MgZr5Zn4 (P4/mmm)

The starting structure is a calculated one from the Alexandria database (agm003645265).

Method
Structure relaxed by r2SCAN in our DFT code. Also run on that structure: the hybrid HSE06 (our DFT code). Relaxed separately: PBEsol (our DFT code).

Computing times, on virtual CPUs of a shared AMD EPYC server
Method | k-points | One run
r2SCAN (our DFT code) | 9×9×2 | 46 s on 1 CPU
r2SCAN (VASP) | 9×9×2 | not given
PBEsol (our DFT code) | 9×9×2 | 22 s on 1 CPU
r2SCAN (our DFT code, second run) | 9×9×2 | 47 s on 1 CPU
HSE06 (our DFT code) | 9×9×2 | 66 s on 6 CPUs
One run is the wall time to compute the 10-atom cell from scratch, at fixed geometry with those k-points, plus any analysis of its bands, orbitals and charges, which differs between methods.

HSE06 tends to make a metal's bands too wide and its moments too large, so a GGA is often nearer to measurement. The density of states is a broadened average over interpolated bands, and can be 20% or more from the value at the Fermi level itself.

Structure
The crystal is tetragonal (P4/mmm). Its primitive cell in JSON:
{"lattice_angstrom": [[3.3509, 0.0, 0.0], [0.0, 3.3509, 0.0], [0.0, 0.0, 16.9468]], "species": ["Mg", "Zn", "Zn", "Zn", "Zn", "Zr", "Zr", "Zr", "Zr", "Zr"], "fractional": [[0.0, 0.0, 0.0], [0.0, 0.0, 0.2077], [0.0, 0.0, 0.7923], [0.0, 0.0, 0.403], [0.0, 0.0, 0.597], [0.5, 0.5, 0.5], [0.5, 0.5, 0.1114], [0.5, 0.5, 0.8886], [0.5, 0.5, 0.3061], [0.5, 0.5, 0.6939]]}

Properties
Property | Method and value
Formation energy (eV/atom) | r2SCAN gives −0.237, PBEsol gives −0.210
Volume per atom (Å³) | r2SCAN gives 19.03, PBEsol gives 18.50
Bulk modulus (GPa) | PBEsol gives 104
Density of states at E_F (states/eV per atom) | r2SCAN gives 0.37, HSE06 gives 0.26, PBEsol gives 0.43
Shear modulus (GPa) | PBEsol gives 42
Debye temperature from elasticity (K) | PBEsol gives 318

It has no band gap in r2SCAN, and the states at the Fermi level are mainly Zr d. It has none in HSE06 either.

Stability
At 0 K, PBEsol finds no imaginary vibration at the zone centre.